Computed properties of Y2Zr2S7 (C2/m)

Y2Zr2S7 was derived from Gd2Zr2O7 (C2/m) by replacing Gd by Er, then replacing Er by Y, then replacing O by S.

VASP relaxed the cell in HSE06, with PBE PAW potentials (S, Y_sv, Zr_sv), a 520 eV cutoff, Gaussian smearing of 0.02 eV, 25% exact exchange screened at 0.2 1/Å, and energies, forces and stresses corrected to twice the k-points along each axis by r2SCAN's change. That geometry also served for the hybrid SCAN0 (VASP). A copy was also relaxed with r2SCAN (VASP) and the machine-learned potential MACE-MPA-0.

Computing times, on virtual CPUs of a shared Intel Xeon server
Method | k-points | One run
HSE06 (VASP) | 3×3×3 | 18 min on 16 CPUs
r2SCAN (VASP) | 4×4×4 | 4.9 min on 2 CPUs
SCAN0 (VASP) | 2×2×2 | 5.1 min on 6 CPUs
MACE-MPA-0 | n/a | under 1 s on 1 CPU
One run is the wall time to compute the 11-atom cell from scratch, at fixed geometry with those k-points, plus any analysis of its bands, orbitals and charges, which differs between methods. Semilocal runs correct the energies, forces and stresses of HSE06 (VASP) for a coarse k-mesh, and a single run's time leaves them out.

The formation energy's elemental references include the S8 molecule. SCAN0 is a global hybrid on the meta-GGA SCAN. SCAN0 typically makes a semiconductor's gap 0.7 eV too wide. The HSE06 k-mesh is coarse, which can put its gap about 0.05 eV off.

The crystal is monoclinic (C2/m). Its primitive cell in POSCAR format:
Y2Zr2S7
1.0
4.0275 -5.8443 0.0877
4.0275 5.8443 0.0877
-1.0326 0 6.6396
S Zr Y
7 2 2
Direct
0 0 0.5
0.4276 0.4276 0.7391
0.5724 0.5724 0.2609
0.0519 0.4135 0.2116
0.9481 0.5865 0.7884
0.5865 0.9481 0.7884
0.4135 0.0519 0.2116
0.2694 0.2694 0.3893
0.7306 0.7306 0.6107
0.6869 0.3131 0
0.3131 0.6869 0

Y has 6 S at 2.69 to 2.81 Å; Zr has 5 S at 2.39 to 2.69 Å.

Method | Band gap (eV) | Formation energy (eV/atom) | Volume per atom (Å³) | Harmonic-mean hole mass (m_e)
HSE06 | 2.57 | −1.856 | 28.51 | n/a
r2SCAN | 1.96 | −1.939 | 28.56 | 0.72
MACE-MPA-0 | n/a | −1.638 | 28.92 | n/a
SCAN0 | 3.47 | n/a | n/a | n/a

In HSE06 the gap is direct.

At 0 K, MACE-MPA-0 finds a vibration that is very soft or unstable.